Relaxed structures: HfTi4N5

In HfTi4N5, every Ti atom was replaced by Zr or Mo. Each began in the structure of HfTi4N5, and the atoms and the lattice relaxed within its symmetry.

HfZr4N5 (C2/m), held on the lattice of HfTi4N5, relaxed in PBEsol (VASP):
{"group": "C2/m", "cell": {"a": 10.016, "b": 3.027, "c": 7.4, "beta": 119.4}, "sites": [["Hf", "2a", 0, 0, 0], ["N", "2c", 0, 0, 0.5], ["N", "4i", 0.0974, 0.5, 0.902], ["N", "4i", 0.1979, 0, 0.2959], ["Zr", "4i", 0.101, 0.5, 0.4016], ["Zr", "4i", 0.1986, 0, 0.7999]]}
